Lu3Cr6NiC2 (Cmcm)

The starting structure is that of Lu3Ni7B2 (P63/mmc), with the Ni on one of its sites replaced by Cr, and B replaced by C.

Method
VASP relaxed the atoms and the lattice in PBE, with PBE PAW potentials (C, Cr_pv, Ni_pv, Lu_3), a 520 eV cutoff, Gaussian smearing of 0.1 eV and 6×6×2 k-points along the computed cell's own vectors. The spins are collinear and spin–orbit coupling is left out, so no moment has an orbital part. An atom's moment is the part within a sphere round it, so the atoms' moments needn't add up to the cell's. In a test, such moments on V to Ni lay typically 0.2 to 0.4 μB from measured ordered moments. In a test, a search of spin orders like the one below ended with antiparallel spins for three in four known antiferromagnets, and with parallel ones for seven in eight ferromagnets.

Computing times, on virtual CPUs of a shared server
Method | k-points | Work | Runs | Total CPU time
PBE (VASP) | 6×6×2 | 1 cell of 24 atoms, relaxed | 14 | 29 h
A total includes any relaxation, mostly from another method's geometry, and further runs for band edges, spin states, other properties or references, whose cells and meshes can differ.

The PBE formation energy is against the pure elements, each relaxed by the same method, and has no fitted corrections. In a test on known compounds, such values lay typically 0.05 eV per atom from measured enthalpies, and over 0.18 in one case of ten. It doesn't show whether the crystal is stable against other compounds.

Results
Property | Method and value
Net spin moment of the 24-atom cell | PBE gives 0.00 μB
Formation energy | PBE gives 0.008 eV/atom
Volume | PBE gives 14.14 Å³ per atom

In PBE the state given has antiparallel spins that cancel, and no gap or one of under 0.1 eV. Its spins started with sizes of 3 μB on Cr and 1.5 μB on Ni. The crystal was first relaxed from a start with parallel spins, and two other patterns of signs were then tried at that geometry. The lower lay 18 meV per atom of Cr or Ni below the first state, so it was relaxed in its turn and is the one given. The first had no atom with a moment of 0.1 μB or more, with a net moment of 0.00 μB for this cell. An order that wasn't tried may lie lower. The relaxation kept the symmetry of the atoms and their starting spins. Any distortions of under 0.02 Å were then averaged out. The crystal started in the space group P63/mmc and ended in Cmcm. That change may belong to this one state at 0 K, and need not be seen in a sample.

Structure
The crystal is orthorhombic (Cmcm). Its 24-atom cell in extended XYZ format, in Å:
24
Lattice="5.5129 0 0 -2.7564 4.2686 0 0 0 14.4218" pbc="T T T"
C 2.756 1.105 10.816
C 0 3.163 3.605
C 0 0.184 10.816
C 2.756 4.084 3.605
Cr 1.368 0.657 9.401
Cr 1.388 3.612 2.19
Cr 4.145 0.657 9.401
Cr 2.756 2.762 9.465
Cr 0 1.507 2.254
Cr -1.388 3.612 2.19
Cr 1.388 3.612 5.021
Cr 0 1.507 4.957
Cr -1.388 3.612 5.021
Cr 4.145 0.657 12.232
Cr 2.756 2.762 12.168
Cr 1.368 0.657 12.232
Ni 0 0 7.211
Ni 0 0 0
Lu 2.756 1.474 0.485
Lu 0 2.795 7.696
Lu 0 2.795 13.937
Lu 2.756 1.474 6.726
Lu 2.756 1.463 3.605
Lu 0 2.806 10.816

Spin moments in μB, in the same order of atoms:
PBE: 0.00 0.00 0.00 0.00 1.68 −1.68 1.68 −1.98 1.98 −1.68 1.68 −1.98 1.68 −1.68 1.98 −1.68 0.16 −0.16 0.06 −0.06 0.06 −0.06 0.00 0.00